Relaxed structures: CaScCu2Ge2

In CaScCu2Ge2, every Ge atom was replaced by Si, Sn or Pb. Each began in the structure of CaScCu2Ge2, and the atoms and the lattice relaxed within its symmetry.

CaScCu2Ge2 (P-3m1), relaxed in optB86b-vdW (VASP):
{"group": "P-3m1", "cell": {"a": 4.224, "c": 7.008}, "sites": [["Ca", "1a", 0, 0, 0], ["Cu", "2d", "1/3", "2/3", 0.3041], ["Ge", "2d", "1/3", "2/3", 0.7153], ["Sc", "1b", 0, 0, 0.5]]}

CaScCu2Ge2 (P-3m1), relaxed in r2SCAN+SOC (our DFT code):
{"group": "P-3m1", "cell": {"a": 4.212, "c": 7.103}, "sites": [["Ca", "1a", 0, 0, 0], ["Cu", "2d", "1/3", "2/3", 0.308], ["Ge", "2d", "1/3", "2/3", 0.7145], ["Sc", "1b", 0, 0, 0.5]]}

CaScCu2Ge2 (P-3m1), relaxed in r2SCAN-L (VASP):
{"group": "P-3m1", "cell": {"a": 4.221, "c": 7.073}, "sites": [["Ca", "1a", 0, 0, 0], ["Cu", "2d", "1/3", "2/3", 0.3064], ["Ge", "2d", "1/3", "2/3", 0.7164], ["Sc", "1b", 0, 0, 0.5]]}

CaScCu2Ge2 (P-3m1), relaxed in LDA (CP2K):
{"group": "P-3m1", "cell": {"a": 4.158, "c": 6.903}, "sites": [["Ca", "1a", 0, 0, 0], ["Cu", "2d", "1/3", "2/3", 0.3085], ["Ge", "2d", "1/3", "2/3", 0.7128], ["Sc", "1b", 0, 0, 0.5]]}

CaScCu2Si2 (P-3m1), relaxed in PBEsol (our DFT code):
{"group": "P-3m1", "cell": {"a": 4.133, "c": 6.938}, "sites": [["Ca", "1a", 0, 0, 0], ["Cu", "2d", "1/3", "2/3", 0.3038], ["Sc", "1b", 0, 0, 0.5], ["Si", "2d", "1/3", "2/3", 0.7076]]}

CaScCu2Si2 (P-3m1), relaxed in r2SCAN+SOC (our DFT code):
{"group": "P-3m1", "cell": {"a": 4.148, "c": 7.073}, "sites": [["Ca", "1a", 0, 0, 0], ["Cu", "2d", "1/3", "2/3", 0.3053], ["Sc", "1b", 0, 0, 0.5], ["Si", "2d", "1/3", "2/3", 0.7093]]}

CaScCu2Si2 (P-3m1), relaxed in r2SCAN-L (VASP):
{"group": "P-3m1", "cell": {"a": 4.142, "c": 7.098}, "sites": [["Ca", "1a", 0, 0, 0], ["Cu", "2d", "1/3", "2/3", 0.3], ["Sc", "1b", 0, 0, 0.5], ["Si", "2d", "1/3", "2/3", 0.7123]]}

CaScCu2Si2 (P-3m1), relaxed in HSE06 (our DFT code):
{"group": "P-3m1", "cell": {"a": 4.173, "c": 7.097}, "sites": [["Ca", "1a", 0, 0, 0], ["Cu", "2d", "1/3", "2/3", 0.3039], ["Sc", "1b", 0, 0, 0.5], ["Si", "2d", "1/3", "2/3", 0.7077]]}

CaScCu2Sn2 (P-3m1), relaxed in PBEsol (our DFT code):
{"group": "P-3m1", "cell": {"a": 4.454, "c": 7.149}, "sites": [["Ca", "1a", 0, 0, 0], ["Cu", "2d", "1/3", "2/3", 0.3185], ["Sc", "1b", 0, 0, 0.5], ["Sn", "2d", "1/3", "2/3", 0.7203]]}

CaScCu2Sn2 (P-3m1), relaxed in r2SCAN+SOC (our DFT code):
{"group": "P-3m1", "cell": {"a": 4.471, "c": 7.332}, "sites": [["Ca", "1a", 0, 0, 0], ["Cu", "2d", "1/3", "2/3", 0.3246], ["Sc", "1b", 0, 0, 0.5], ["Sn", "2d", "1/3", "2/3", 0.721]]}

CaScCu2Sn2 (P-3m1), relaxed in HSE06 (our DFT code):
{"group": "P-3m1", "cell": {"a": 4.502, "c": 7.333}, "sites": [["Ca", "1a", 0, 0, 0], ["Cu", "2d", "1/3", "2/3", 0.3209], ["Sc", "1b", 0, 0, 0.5], ["Sn", "2d", "1/3", "2/3", 0.7186]]}

CaScCu2Pb2 (P-3m1), relaxed in PBEsol (our DFT code):
{"group": "P-3m1", "cell": {"a": 4.506, "c": 7.336}, "sites": [["Ca", "1a", 0, 0, 0], ["Cu", "2d", "1/3", "2/3", 0.3379], ["Pb", "2d", "1/3", "2/3", 0.7331], ["Sc", "1b", 0, 0, 0.5]]}

CaScCu2Pb2 (P-3m1), relaxed in optB86b-vdW (VASP):
{"group": "P-3m1", "cell": {"a": 4.529, "c": 7.414}, "sites": [["Ca", "1a", 0, 0, 0], ["Cu", "2d", "1/3", "2/3", 0.3431], ["Pb", "2d", "1/3", "2/3", 0.738], ["Sc", "1b", 0, 0, 0.5]]}

CaScCu2Pb2 (P-3m1), relaxed in r2SCAN+SOC (our DFT code):
{"group": "P-3m1", "cell": {"a": 4.51, "c": 7.492}, "sites": [["Ca", "1a", 0, 0, 0], ["Cu", "2d", "1/3", "2/3", 0.344], ["Pb", "2d", "1/3", "2/3", 0.7346], ["Sc", "1b", 0, 0, 0.5]]}

CaScCu2Pb2 (P-3m1), relaxed in r2SCAN-L (VASP):
{"group": "P-3m1", "cell": {"a": 4.533, "c": 7.522}, "sites": [["Ca", "1a", 0, 0, 0], ["Cu", "2d", "1/3", "2/3", 0.348], ["Pb", "2d", "1/3", "2/3", 0.738], ["Sc", "1b", 0, 0, 0.5]]}

CaScCu2Pb2 (P-3m1), relaxed in HSE06 (our DFT code):
{"group": "P-3m1", "cell": {"a": 4.575, "c": 7.406}, "sites": [["Ca", "1a", 0, 0, 0], ["Cu", "2d", "1/3", "2/3", 0.3307], ["Pb", "2d", "1/3", "2/3", 0.7274], ["Sc", "1b", 0, 0, 0.5]]}

CaScCu2Pb2 (P-3m1), relaxed in LDA (CP2K):
{"group": "P-3m1", "cell": {"a": 4.436, "c": 7.253}, "sites": [["Ca", "1a", 0, 0, 0], ["Cu", "2d", "1/3", "2/3", 0.3395], ["Pb", "2d", "1/3", "2/3", 0.7335], ["Sc", "1b", 0, 0, 0.5]]}

CaScCu2Si2 (P-3m1), held on the lattice of CaScCu2Ge2, relaxed in r2SCAN (our DFT code):
{"group": "P-3m1", "cell": {"a": 4.213, "c": 7.101}, "sites": [["Ca", "1a", 0, 0, 0], ["Cu", "2d", "1/3", "2/3", 0.3107], ["Sc", "1b", 0, 0, 0.5], ["Si", "2d", "1/3", "2/3", 0.7063]]}

CaScCu2Si2 (P-3m1), held on the lattice of CaScCu2Ge2, relaxed in PBEsol (our DFT code):
{"group": "P-3m1", "cell": {"a": 4.197, "c": 6.969}, "sites": [["Ca", "1a", 0, 0, 0], ["Cu", "2d", "1/3", "2/3", 0.3088], ["Sc", "1b", 0, 0, 0.5], ["Si", "2d", "1/3", "2/3", 0.7047]]}

CaScCu2Si2 (P-3m1), held on the lattice of CaScCu2Ge2, relaxed in r2SCAN+SOC (our DFT code):
{"group": "P-3m1", "cell": {"a": 4.212, "c": 7.103}, "sites": [["Ca", "1a", 0, 0, 0], ["Cu", "2d", "1/3", "2/3", 0.3106], ["Sc", "1b", 0, 0, 0.5], ["Si", "2d", "1/3", "2/3", 0.7064]]}

CaScCu2Si2 (P-3m1), held on the lattice of CaScCu2Ge2, relaxed in r2SCAN-L (VASP):
{"group": "P-3m1", "cell": {"a": 4.22, "c": 7.073}, "sites": [["Ca", "1a", 0, 0, 0], ["Cu", "2d", "1/3", "2/3", 0.3088], ["Sc", "1b", 0, 0, 0.5], ["Si", "2d", "1/3", "2/3", 0.7087]]}

CaScCu2Si2 (P-3m1), held on the lattice of CaScCu2Ge2, relaxed in HSE06 (our DFT code):
{"group": "P-3m1", "cell": {"a": 4.247, "c": 7.104}, "sites": [["Ca", "1a", 0, 0, 0], ["Cu", "2d", "1/3", "2/3", 0.3099], ["Sc", "1b", 0, 0, 0.5], ["Si", "2d", "1/3", "2/3", 0.7045]]}
